Relaxed structures: SrSiO3

In SrSiO3, one Si atom in 6 (site 2 of 2) was replaced by Mn, Cu or Au. All runs used one cell of 30 atoms, in which the atoms and the lattice relaxed.

Mn substituting for Si (site 2 of 2) in SrSiO3 (C2/c), 1 in 6, spin-polarized, relaxed in HSE06:
30
Lattice="6.2327 -3.6164 -0.0009 6.2403 3.6295 -0.0033 -4.0509 -0.0077 10.0866" pbc="T T T"
Sr 5.09 -1.912 0.013
O 7.402 -0.66 0.954
O 2.985 -0.62 1.143
O 5.146 3.143 1.103
O 5.124 -1.123 2.533
Mn 6.812 -0.318 2.477
O 3.987 1.319 2.541
O 6.668 1.546 2.493
Si 5.256 2.409 2.516
Si 3.668 -0.328 2.56
O 5.201 3.139 3.936
O 7.452 -0.687 3.972
O 3.013 -0.612 3.989
Sr 5.26 -1.92 5.03
Sr 1.076 -1.75 5.04
Sr 3.192 1.872 5.074
O 5.362 0.669 6.106
O 3.173 -3.127 6.161
O 0.967 0.67 6.213
O 4.517 -1.361 7.544
Si 4.743 0.296 7.526
Si 3.19 -2.377 7.564
O 1.869 -1.359 7.581
Si 1.651 0.297 7.601
O 3.197 0.935 7.551
O 5.401 0.676 8.923
O 3.212 -3.122 8.968
O 1.052 0.659 9.03
Sr -0.871 1.767 10.064
Sr 3.279 1.948 10.077

Mn substituting for Si (site 2 of 2) in SrSiO3 (C2/c), 1 in 6, spin-polarized, relaxed in PBEsol:
30
Lattice="6.1866 -3.5879 -0.0026 6.1995 3.6101 -0.0067 -4.0267 -0.0131 10.0479" pbc="T T T"
Sr 5.072 -1.877 0.011
O 7.341 -0.632 0.92
O 2.955 -0.623 1.118
O 5.113 3.14 1.077
O 5.092 -1.144 2.524
Si 3.63 -0.333 2.548
Mn 6.757 -0.306 2.464
O 3.941 1.323 2.528
O 6.652 1.555 2.48
Si 5.222 2.414 2.504
O 5.17 3.131 3.94
O 7.393 -0.683 3.97
O 2.988 -0.613 3.995
Sr 5.217 -1.888 5.008
Sr 1.066 -1.748 5.02
Sr 3.168 1.849 5.048
O 3.143 -3.124 6.117
O 5.335 0.665 6.057
O 0.948 0.674 6.165
Si 3.163 -2.381 7.533
O 1.83 -1.363 7.548
O 4.504 -1.366 7.515
Si 4.724 0.299 7.494
O 3.174 0.952 7.52
Si 1.623 0.303 7.568
O 5.378 0.677 8.903
O 3.185 -3.115 8.953
O 1.031 0.661 9.012
Sr -0.878 1.761 10.032
Sr 3.247 1.912 10.035

Mn substituting for Si (site 2 of 2) in SrSiO3 (C2/c), 1 in 6, spin-polarized, relaxed in r2SCAN:
30
Lattice="6.2099 -3.6019 -0.0003 6.222 3.6228 -0.0035 -4.0372 -0.0114 10.0927" pbc="T T T"
Sr 5.085 -1.891 0.01
O 7.364 -0.641 0.932
O 2.966 -0.619 1.145
O 5.131 3.145 1.103
O 5.105 -1.136 2.534
Mn 6.779 -0.306 2.475
O 3.979 1.315 2.543
O 6.664 1.559 2.497
Si 5.243 2.415 2.519
Si 3.651 -0.331 2.562
O 5.187 3.139 3.943
O 7.425 -0.678 3.982
O 3.004 -0.61 3.999
Sr 5.241 -1.899 5.035
Sr 1.073 -1.754 5.047
Sr 3.181 1.86 5.075
O 5.351 0.663 6.104
O 3.158 -3.127 6.164
O 0.96 0.676 6.216
Si 4.736 0.295 7.53
Si 3.178 -2.378 7.569
O 1.857 -1.357 7.584
O 4.507 -1.362 7.551
Si 1.642 0.301 7.606
O 3.189 0.937 7.557
O 5.395 0.676 8.927
O 3.199 -3.119 8.977
O 1.046 0.66 9.039
Sr -0.875 1.766 10.075
Sr 3.265 1.927 10.079

Cu substituting for Si (site 2 of 2) in SrSiO3 (C2/c), 1 in 6, spin-polarized, relaxed in HSE06:
30
Lattice="6.2556 -3.5878 -0.0046 6.287 3.6422 -0.0012 -4.0747 -0.0129 10.0791" pbc="T T T"
Sr 5.075 -1.891 0.012
Sr 7.359 1.984 0.009
O 7.45 -0.545 0.808
O 2.997 -0.609 1.145
O 5.185 3.13 1.105
O 5.135 -1.134 2.534
Cu 6.86 -0.371 2.454
O 4 1.323 2.547
O 6.708 1.521 2.49
Si 5.294 2.379 2.514
Si 3.693 -0.325 2.562
O 5.251 3.131 3.927
O 3.028 -0.612 3.989
O 7.53 -0.54 4.08
Sr 5.233 -1.909 5.023
Sr 1.057 -1.735 5.02
Sr 3.247 1.871 5.092
O 5.372 0.688 6.102
O 3.235 -3.121 6.183
O 0.988 0.716 6.19
O 1.879 -1.337 7.536
Si 4.763 0.322 7.528
Si 3.205 -2.345 7.57
O 4.535 -1.331 7.557
Si 1.663 0.319 7.578
O 3.211 0.955 7.558
O 5.441 0.716 8.91
O 3.201 -3.061 8.99
O 1.043 0.658 9.003
Sr -0.854 1.755 10.047

Cu substituting for Si (site 2 of 2) in SrSiO3 (C2/c), 1 in 6, spin-polarized, relaxed in PBEsol:
30
Lattice="6.2073 -3.599 -0.0031 6.1994 3.5854 -0.0051 -4.0325 0.0016 10.0623" pbc="T T T"
Sr 5.1 -1.872 0.019
Sr 7.27 1.879 -0.002
O 7.354 -0.669 0.818
O 2.953 -0.638 1.129
O 5.121 3.12 1.081
O 5.095 -1.112 2.521
Cu 6.797 -0.342 2.455
O 3.89 1.342 2.532
O 6.616 1.519 2.494
Si 5.197 2.393 2.51
Si 3.627 -0.317 2.554
O 5.172 3.124 3.939
O 3 -0.627 4.001
O 7.42 -0.685 4.067
Sr 5.257 -1.878 5.011
Sr 1.076 -1.778 5.014
Sr 3.169 1.843 5.073
O 3.175 -3.125 6.125
O 5.336 0.662 6.074
O 0.957 0.66 6.175
Si 3.184 -2.388 7.545
O 4.522 -1.372 7.531
Si 4.732 0.294 7.513
O 3.179 0.94 7.542
O 1.846 -1.378 7.56
Si 1.631 0.286 7.578
O 5.394 0.674 8.919
O 3.208 -3.133 8.96
O 1.028 0.646 9.019
Sr -0.883 1.759 10.028

Cu substituting for Si (site 2 of 2) in SrSiO3 (C2/c), 1 in 6, spin-polarized, relaxed in r2SCAN:
30
Lattice="6.2289 -3.6128 -0.0008 6.2192 3.5961 -0.0029 -4.0422 0.0024 10.1081" pbc="T T T"
Sr 5.113 -1.886 0.017
Sr 7.299 1.891 -0.003
O 7.382 -0.674 0.844
O 5.136 3.125 1.106
O 2.966 -0.636 1.155
O 5.113 -1.093 2.534
Cu 6.812 -0.34 2.468
O 3.919 1.337 2.548
O 6.618 1.51 2.507
Si 5.211 2.393 2.524
Si 3.643 -0.312 2.568
O 5.19 3.13 3.941
O 3.013 -0.627 4.004
O 7.447 -0.689 4.069
Sr 5.277 -1.892 5.04
Sr 1.082 -1.781 5.042
Sr 3.18 1.851 5.102
O 5.351 0.656 6.118
O 3.187 -3.129 6.172
O 0.968 0.661 6.227
Si 4.744 0.288 7.548
Si 3.196 -2.388 7.581
O 1.871 -1.373 7.595
O 4.524 -1.369 7.567
Si 1.649 0.282 7.617
O 3.195 0.923 7.578
O 5.411 0.67 8.941
O 3.22 -3.137 8.984
O 1.045 0.641 9.049
Sr -0.879 1.763 10.07

Au substituting for Si (site 2 of 2) in SrSiO3 (C2/c), 1 in 6, spin-polarized, relaxed in HSE06:
30
Lattice="6.0614 -3.5151 -0.0006 6.2162 3.7827 0.0017 -3.9824 -0.0839 10.2523" pbc="T T T"
Sr 3.133 1.876 0.001
O 6.904 -0.3 0.63
O 5.137 3.2 1.136
O 2.98 -0.53 1.175
Au 6.707 -0.18 2.507
O 6.906 1.863 2.549
O 5.04 -1.381 2.552
Si 3.697 -0.342 2.596
O 4.198 1.264 2.575
Si 5.337 2.495 2.56
O 3.036 -0.538 4.041
O 5.166 3.196 3.989
O 7.057 -0.368 4.352
Sr 5.102 -1.879 5.114
Sr 1.039 -1.717 5.171
Sr 3.184 1.951 5.207
O 3.113 -3.082 6.31
O 0.987 0.679 6.26
O 5.263 0.871 6.293
O 4.433 -1.254 7.647
Si 3.133 -2.301 7.7
O 1.799 -1.307 7.715
Si 1.577 0.349 7.705
Si 4.654 0.402 7.684
O 3.103 1.027 7.731
O 3.162 -3.032 9.114
O 0.875 0.721 9.073
O 5.309 0.745 9.098
Sr 0.962 -1.941 10.221
Sr 3.302 2.09 10.221

Au substituting for Si (site 2 of 2) in SrSiO3 (C2/c), 1 in 6, spin-polarized, relaxed in PBEsol:
30
Lattice="6.0031 -3.481 0.0046 6.1723 3.7733 0.0032 -3.9436 -0.0971 10.204" pbc="T T T"
Sr 3.085 1.888 0.028
O 6.85 -0.287 0.593
O 5.1 3.206 1.117
O 2.939 -0.521 1.152
O 4.992 -1.394 2.542
Au 6.661 -0.172 2.493
O 6.885 1.88 2.542
Si 3.651 -0.336 2.586
O 4.133 1.284 2.573
Si 5.3 2.505 2.553
O 2.995 -0.534 4.045
O 5.137 3.2 3.996
O 7.007 -0.355 4.359
Sr 5.054 -1.84 5.092
Sr 1.032 -1.713 5.151
Sr 3.152 1.938 5.167
O 0.97 0.685 6.222
O 5.244 0.86 6.235
O 3.085 -3.08 6.266
O 4.424 -1.261 7.618
Si 4.642 0.403 7.646
Si 3.11 -2.305 7.669
O 1.766 -1.309 7.685
Si 1.562 0.357 7.675
O 3.091 1.047 7.688
O 3.138 -3.029 9.096
O 0.879 0.732 9.066
O 5.294 0.75 9.07
Sr 0.967 -1.919 10.179
Sr 3.273 2.059 10.172

Au substituting for Si (site 2 of 2) in SrSiO3 (C2/c), 1 in 6, spin-polarized, relaxed in r2SCAN:
30
Lattice="6.0345 -3.4993 0.0064 6.1967 3.7796 0.003 -3.9603 -0.0962 10.2426" pbc="T T T"
Sr 3.104 1.886 0.019
O 6.892 -0.303 0.598
O 5.109 3.208 1.14
O 2.952 -0.517 1.175
Au 6.712 -0.191 2.498
O 6.889 1.877 2.549
O 5.006 -1.382 2.554
Si 3.672 -0.335 2.598
O 4.178 1.268 2.586
Si 5.317 2.502 2.565
O 3.009 -0.533 4.046
O 5.152 3.202 3.996
O 7.054 -0.37 4.363
Sr 5.082 -1.851 5.118
Sr 1.036 -1.718 5.172
Sr 3.168 1.941 5.193
O 3.098 -3.084 6.306
O 0.976 0.684 6.268
O 5.265 0.837 6.271
Si 3.123 -2.308 7.7
O 1.792 -1.306 7.717
O 4.428 -1.266 7.654
Si 1.58 0.352 7.707
Si 4.657 0.389 7.675
O 3.109 1.024 7.713
O 3.148 -3.041 9.114
O 0.901 0.733 9.09
O 5.312 0.744 9.086
Sr 0.966 -1.933 10.217
Sr 3.281 2.066 10.206
